Relaxed structures: W3ReSe8

In W3ReSe8, one W atom in 6 (site 3 of 3) was replaced by Nb or Mo. All runs used one cell of 24 atoms, in which the atoms and the lattice relaxed.

W3ReSe8 (Pmm2), relaxed in r2SCAN+D3(BJ) (VASP):
{"group": "Pmm2", "cell": {"a": 3.285, "b": 13.073, "c": 5.723}, "sites": [["Re", "1b", 0, 0.5, 0.1412], ["Se", "2g", 0, 0.1277, 0.1667], ["Se", "2g", 0, 0.3666, 0.8319], ["Se", "2h", 0.5, 0.1275, 0.6661], ["Se", "2h", 0.5, 0.3795, 0.3352], ["W", "1a", 0, 0, 0.8338], ["W", "1c", 0.5, 0, 0.3332], ["W", "1d", 0.5, 0.5, 0.692]]}

W3ReSe8 (Pmm2), relaxed in rev-vdW-DF2 (VASP):
{"group": "Pmm2", "cell": {"a": 3.279, "b": 13.126, "c": 5.721}, "sites": [["Re", "1d", 0.5, 0.5, 0.1394], ["Se", "2g", 0, 0.1288, 0.666], ["Se", "2g", 0, 0.3781, 0.3357], ["Se", "2h", 0.5, 0.1292, 0.1667], ["Se", "2h", 0.5, 0.3642, 0.8317], ["W", "1a", 0, 0, 0.3331], ["W", "1b", 0, 0.5, 0.6932], ["W", "1c", 0.5, 0, 0.834]]}

Nb substituting for W (site 3 of 3) in W3ReSe8 (Pmm2), 1 in 6, relaxed in r2SCAN+D3(BJ) (VASP):
{"group": "Amm2", "cell": {"a": 12.748, "b": 6.687, "c": 11.479}, "sites": [["Nb", "2a", 0, 0, 0.1665], ["Re", "2b", 0.5, 0, 0.3283], ["Re", "2b", 0.5, 0, 0.8293], ["Se", "4c", 0.1285, 0, 0.8338], ["Se", "4c", 0.1311, 0, 0.3356], ["Se", "4c", 0.3687, 0, 0.1669], ["Se", "4c", 0.369, 0, 0.6672], ["Se", "8f", 0.131, 0.2466, 0.5824], ["Se", "8f", 0.3749, 0.2497, 0.4156], ["W", "2a", 0, 0, 0.6661], ["W", "4d", 0, 0.2487, 0.4168], ["W", "4e", 0.5, 0.2495, 0.0886]]}

Nb substituting for W (site 3 of 3) in W3ReSe8 (Pmm2), 1 in 6, relaxed in rev-vdW-DF2 (VASP):
{"group": "Amm2", "cell": {"a": 12.784, "b": 6.659, "c": 11.484}, "sites": [["Nb", "2a", 0, 0, 0.1665], ["Re", "2b", 0.5, 0, 0.3271], ["Re", "2b", 0.5, 0, 0.828], ["Se", "4c", 0.1301, 0, 0.8334], ["Se", "4c", 0.1327, 0, 0.3352], ["Se", "4c", 0.366, 0, 0.1669], ["Se", "4c", 0.3663, 0, 0.6672], ["Se", "8f", 0.1326, 0.247, 0.5822], ["Se", "8f", 0.373, 0.2497, 0.4163], ["W", "2a", 0, 0, 0.6658], ["W", "4d", 0, 0.2485, 0.4167], ["W", "4e", 0.5, 0.2496, 0.0898]]}

Mo substituting for W (site 3 of 3) in W3ReSe8 (Pmm2), 1 in 6, relaxed in r2SCAN+D3(BJ) (VASP):
{"group": "Amm2", "cell": {"a": 13.06, "b": 6.572, "c": 11.45}, "sites": [["Mo", "2a", 0, 0, 0.333], ["Re", "2b", 0.5, 0, 0.1795], ["Re", "2b", 0.5, 0, 0.6792], ["Se", "4c", 0.1274, 0, 0.6666], ["Se", "4c", 0.1277, 0, 0.1665], ["Se", "4c", 0.3665, 0, 0.3342], ["Se", "4c", 0.3667, 0, 0.8341], ["Se", "8f", 0.1275, 0.25, 0.9168], ["Se", "8f", 0.3794, 0.2499, 0.0826], ["W", "2a", 0, 0, 0.8336], ["W", "4d", 0, 0.2491, 0.083], ["W", "4e", 0.5, 0.2498, 0.4043]]}

Mo substituting for W (site 3 of 3) in W3ReSe8 (Pmm2), 1 in 6, relaxed in rev-vdW-DF2 (VASP):
{"group": "Amm2", "cell": {"a": 13.108, "b": 6.561, "c": 11.44}, "sites": [["Mo", "2a", 0, 0, 0.333], ["Re", "2b", 0.5, 0, 0.1802], ["Re", "2b", 0.5, 0, 0.68], ["Se", "4c", 0.1289, 0, 0.6666], ["Se", "4c", 0.1291, 0, 0.1667], ["Se", "4c", 0.3641, 0, 0.3343], ["Se", "4c", 0.3642, 0, 0.8343], ["Se", "8f", 0.1288, 0.2498, 0.4168], ["Se", "8f", 0.3779, 0.25, 0.0823], ["W", "2a", 0, 0, 0.8335], ["W", "4d", 0, 0.2492, 0.0831], ["W", "4e", 0.5, 0.2499, 0.4037]]}
